Relaxed structures: PdAg5

In PdAg5, a fraction x of the Pd atoms was replaced by Pt. Every composition used one cell of 12 atoms with 2 of these sites, and the atoms and the lattice relaxed.

PdAg5 (P2/m), relaxed in r2SCAN (our DFT code):
{"group": "P2/m", "cell": {"a": 4.083, "b": 4.073, "c": 6.402, "beta": 108.59}, "sites": [["Ag", "1e", 0.5, 0.5, 0], ["Ag", "2m", 0.3348, 0, 0.6694], ["Ag", "2n", 0.1645, 0.5, 0.3293], ["Pd", "1a", 0, 0, 0]]}

PdAg5 (P2/m), relaxed in PBEsol (our DFT code):
{"group": "P2/m", "cell": {"a": 4.047, "b": 4.01, "c": 6.33, "beta": 108.6}, "sites": [["Ag", "1e", 0.5, 0.5, 0], ["Ag", "2m", 0.3347, 0, 0.669], ["Ag", "2n", 0.1647, 0.5, 0.3298], ["Pd", "1a", 0, 0, 0]]}

PdAg5 (P2/m), relaxed in MS1 (VASP):
{"group": "P2/m", "cell": {"a": 4.076, "b": 4.033, "c": 6.375, "beta": 108.63}, "sites": [["Ag", "1e", 0.5, 0.5, 0], ["Ag", "2m", 0.3354, 0, 0.6691], ["Ag", "2n", 0.1637, 0.5, 0.3294], ["Pd", "1a", 0, 0, 0]]}

PdAg5 (P2/m), relaxed in HSE06 (our DFT code):
{"group": "P2/m", "cell": {"a": 4.102, "b": 4.108, "c": 6.454, "beta": 108.51}, "sites": [["Ag", "1e", 0.5, 0.5, 0], ["Ag", "2m", 0.3349, 0, 0.67], ["Ag", "2n", 0.1644, 0.5, 0.3287], ["Pd", "1a", 0, 0, 0]]}

PdPtAg10 (C2/m), relaxed in PBEsol (our DFT code):
{"group": "C2/m", "cell": {"a": 8.096, "b": 8.018, "c": 6.338, "beta": 108.61}, "sites": [["Ag", "4e", 0.25, 0.25, 0], ["Ag", "4i", 0.1673, 0, 0.67], ["Ag", "4i", 0.1673, 0.5, 0.6677], ["Ag", "8j", 0.0824, 0.2501, 0.3298], ["Pd", "2b", 0, 0.5, 0], ["Pt", "2a", 0, 0, 0]]}

PdPtAg10 (C2/m), relaxed in MS1 (VASP):
{"group": "C2/m", "cell": {"a": 8.144, "b": 8.052, "c": 6.381, "beta": 108.62}, "sites": [["Ag", "4e", 0.25, 0.25, 0], ["Ag", "4i", 0.1674, 0, 0.6708], ["Ag", "4i", 0.168, 0.5, 0.6679], ["Ag", "8j", 0.0818, 0.2497, 0.329], ["Pd", "2b", 0, 0.5, 0], ["Pt", "2a", 0, 0, 0]]}

PdPtAg10 (C2/m), relaxed in HSE06 (our DFT code):
{"group": "C2/m", "cell": {"a": 8.219, "b": 8.21, "c": 6.439, "beta": 108.67}, "sites": [["Ag", "4e", 0.25, 0.25, 0], ["Ag", "4i", 0.1673, 0, 0.6716], ["Ag", "4i", 0.1678, 0.5, 0.6681], ["Ag", "8j", 0.082, 0.2497, 0.3281], ["Pd", "2b", 0, 0.5, 0], ["Pt", "2a", 0, 0, 0]]}

PtAg5 (P2/m), relaxed in r2SCAN (our DFT code):
{"group": "P2/m", "cell": {"a": 4.089, "b": 4.08, "c": 6.386, "beta": 108.64}, "sites": [["Ag", "1e", 0.5, 0.5, 0], ["Ag", "2m", 0.3345, 0, 0.6689], ["Ag", "2n", 0.1645, 0.5, 0.3291], ["Pt", "1a", 0, 0, 0]]}

PtAg5 (started in P2/m), relaxed in PBEsol (our DFT code):
{"group": "Cmmm", "cell": {"a": 4.048, "b": 11.993, "c": 4.021}, "sites": [["Ag", "2c", 0, 0.5, 0.5], ["Ag", "4i", 0, 0.3343, 0], ["Ag", "4j", 0, 0.1649, 0.5], ["Pt", "2a", 0, 0, 0]]}

PtAg5 (P2/m), relaxed in MS1 (VASP):
{"group": "P2/m", "cell": {"a": 4.066, "b": 4.035, "c": 6.368, "beta": 108.6}, "sites": [["Ag", "1e", 0.5, 0.5, 0], ["Ag", "2m", 0.3341, 0, 0.6694], ["Ag", "2n", 0.1651, 0.5, 0.3287], ["Pt", "1a", 0, 0, 0]]}

PtAg5 (P2/m), relaxed in HSE06 (our DFT code):
{"group": "P2/m", "cell": {"a": 4.106, "b": 4.11, "c": 6.421, "beta": 108.57}, "sites": [["Ag", "1e", 0.5, 0.5, 0], ["Ag", "2m", 0.335, 0, 0.6698], ["Ag", "2n", 0.1637, 0.5, 0.3276], ["Pt", "1a", 0, 0, 0]]}
